Relaxed structures: Ba2TiRuO6

One point defect at a time was put into Ba2TiRuO6: Ba vacancy; O interstitial. The perfect cell has 30 atoms. Its lattice was held, and the atoms relaxed.

A neutral Ba vacancy in Ba2TiRuO6 (I4/mmm), 30-atom cell, spin-polarized, relaxed in r2SCAN:
{"group": "I-4m2", "cell": {"a": 5.652, "c": 23.982}, "sites": [["Ba", "2d", 0, 0.5, 0.75], ["Ba", "4f", 0, 0.5, 0.0875], ["Ba", "4f", 0, 0.5, 0.5841], ["O", "4e", 0, 0, 0.0818], ["O", "4e", 0, 0, 0.2501], ["O", "4e", 0, 0, 0.4167], ["O", "8g", 0.249, 0.249, 0.5], ["O", "16j", 0.245, 0.2535, 0.6662], ["Ru", "2a", 0, 0, 0], ["Ru", "4e", 0, 0, 0.3318], ["Ti", "2b", 0, 0, 0.5], ["Ti", "4e", 0, 0, 0.1732]]}

A neutral Ba vacancy in Ba2TiRuO6 (I4/mmm), 30-atom cell, spin-polarized, relaxed in PBEsol (doubtful):
{"group": "I-4m2", "cell": {"a": 5.612, "c": 23.81}, "sites": [["Ba", "2d", 0, 0.5, 0.75], ["Ba", "4f", 0, 0.5, 0.0874], ["Ba", "4f", 0, 0.5, 0.584], ["O", "4e", 0, 0, 0.0824], ["O", "4e", 0, 0, 0.2504], ["O", "4e", 0, 0, 0.4166], ["O", "8g", 0.2496, 0.2496, 0.5], ["O", "16j", 0.2455, 0.2526, 0.6664], ["Ru", "2a", 0, 0, 0], ["Ru", "4e", 0, 0, 0.3312], ["Ti", "2b", 0, 0, 0.5], ["Ti", "4e", 0, 0, 0.172]]}
